Relaxed structures: Cs2InAlH6

In Cs2InAlH6, every Al atom was replaced by Sc, Ti or Tl. Each began in the structure of Cs2InAlH6, and the atoms and the lattice relaxed within its symmetry.

Cs2InAlH6 (Fm-3m), unstable to distortion according to a learned potential, relaxed in PBEsol (VASP):
{"group": "Fm-3m", "cell": {"a": 8.645}, "sites": [["Al", "4b", 0, 0, 0.5], ["Cs", "8c", 0.25, 0.25, 0.25], ["H", "24e", 0, 0, 0.2925], ["In", "4a", 0, 0, 0]]}

Cs2InTlH6 (Fm-3m), relaxed in PBEsol (VASP):
{"group": "Fm-3m", "cell": {"a": 8.913}, "sites": [["Cs", "8c", 0.25, 0.25, 0.25], ["H", "24e", 0, 0, 0.2202], ["In", "4a", 0, 0, 0], ["Tl", "4b", 0, 0, 0.5]]}

Cs2InScH6 (Fm-3m), held on the lattice of Cs2InAlH6, relaxed in PBEsol (VASP):
{"group": "Fm-3m", "cell": {"a": 8.644}, "sites": [["Cs", "8c", 0.25, 0.25, 0.25], ["H", "24e", 0, 0, 0.2702], ["In", "4a", 0, 0, 0], ["Sc", "4b", 0, 0, 0.5]]}
